Relaxed structures: CaZnAsCl

Sheets with different numbers of (0001) layers were taken from layered CaZnAsCl, stacked as in the bulk. Indices refer to the conventional cell of the ordered crystal (R-3m). Each sheet stands free in vacuum, and its atoms and in-plane lattice relaxed.

CaZnAsCl (R-3m), relaxed in rVV10 (our DFT code):
{"group": "R-3m", "cell": {"a": 4.192, "c": 37.314}, "sites": [["As", "6c", 0, 0, 0.3797], ["Ca", "6c", 0, 0, 0.0955], ["Cl", "6c", 0, 0, 0.2022], ["Zn", "6c", 0, 0, 0.3086]]}

CaZnAsCl (R-3m), relaxed in LDA (SIESTA):
{"group": "R-3m", "cell": {"a": 4.088, "c": 35.787}, "sites": [["As", "6c", 0, 0, 0.3803], ["Ca", "6c", 0, 0, 0.096], ["Cl", "6c", 0, 0, 0.2008], ["Zn", "6c", 0, 0, 0.3091]]}

A sheet of CaZnAsCl (R-3m), 1 layer, relaxed in HSE06+D3 (VASP):
8
Lattice="4.1263 0 0 -2.0632 3.5735 0 0 0 22.7865" pbc="T T F"
Cl 2.063 1.191 6.49
Ca 0 0 7.866
As 0 2.382 9.703
Zn 2.063 1.191 10.49
Zn 0 2.382 12.296
As 2.063 1.191 13.084
Ca 0 0 14.921
Cl 0 2.382 16.297

A sheet of CaZnAsCl (R-3m), 1 layer, relaxed in rVV10 (our DFT code):
8
Lattice="4.1739 0 0 -2.0869 3.6147 0 0 0 22.7865" pbc="T T F"
Cl 2.087 1.205 6.456
Ca 0 0 7.82
As 0 2.41 9.66
Zn 2.087 1.205 10.472
Zn 0 2.41 12.314
As 2.087 1.205 13.126
Ca 0 0 14.967
Cl 0 2.41 16.331

A sheet of CaZnAsCl (R-3m), 1 layer, relaxed in r2SCAN+D3(BJ) (our DFT code):
8
Lattice="4.1071 0 0 -2.0535 3.5568 0 0 0 22.7865" pbc="T T F"
Cl 2.054 1.186 6.508
Ca 0 0 7.887
As 0 2.371 9.712
Zn 2.054 1.186 10.493
Zn 0 2.371 12.293
As 2.054 1.186 13.074
Ca 0 0 14.9
Cl 0 2.371 16.279

A sheet of CaZnAsCl (R-3m), 1 layer, relaxed in LDA (SIESTA):
8
Lattice="4.0623 0 0 -2.0312 3.5181 0 0 0 22.7865" pbc="T T F"
Cl 2.031 1.173 6.603
Ca 0 0 7.946
As 0 2.345 9.705
Zn 2.031 1.173 10.53
Zn 0 2.345 12.257
As 2.031 1.173 13.081
Ca 0 0 14.84
Cl 0 2.345 16.183

A sheet of CaZnAsCl (R-3m), 2 layers, relaxed in rVV10 (our DFT code):
16
Lattice="4.183 0 0 -2.0915 3.6226 0 0 0 35.2248" pbc="T T F"
Cl 2.092 1.208 6.455
Ca 0 0 7.814
As 0 2.415 9.652
Zn 2.092 1.208 10.462
Zn 0 2.415 12.304
As 2.092 1.208 13.113
Ca 0 0 14.949
Cl 0 2.415 16.285
Cl 0 0 18.94
Ca 0 2.415 20.276
As 2.092 1.208 22.111
Zn 0 0 22.921
Zn 2.092 1.208 24.763
As 0 0 25.573
Ca 0 2.415 27.411
Cl 2.092 1.208 28.77

A sheet of CaZnAsCl (R-3m), 2 layers, relaxed in r2SCAN+D3(BJ) (our DFT code):
16
Lattice="4.1123 0 0 -2.0562 3.5614 0 0 0 35.2248" pbc="T T F"
Cl 2.056 1.187 6.493
Ca 0 0 7.87
As 0 2.374 9.693
Zn 2.056 1.187 10.472
Zn 0 2.374 12.273
As 2.056 1.187 13.051
Ca 0 0 14.871
Cl 0 2.374 16.226
Cl 0 0 18.999
Ca 0 2.374 20.354
As 2.056 1.187 22.173
Zn 0 0 22.952
Zn 2.056 1.187 24.752
As 0 0 25.531
Ca 0 2.374 27.355
Cl 2.056 1.187 28.731

A sheet of CaZnAsCl (R-3m), 2 layers, relaxed in LDA (SIESTA):
16
Lattice="4.0736 0 0 -2.0368 3.5278 0 0 0 35.2248" pbc="T T F"
Cl 2.037 1.176 6.832
Ca 0 0 8.169
As 0 2.352 9.926
Zn 2.037 1.176 10.747
Zn 0 2.352 12.474
As 2.037 1.176 13.295
Ca 0 0 15.055
Cl 0 2.352 16.372
Cl 0 0 18.853
Ca 0 2.352 20.17
As 2.037 1.176 21.929
Zn 0 0 22.751
Zn 2.037 1.176 24.478
As 0 0 25.299
Ca 0 2.352 27.055
Cl 2.037 1.176 28.392
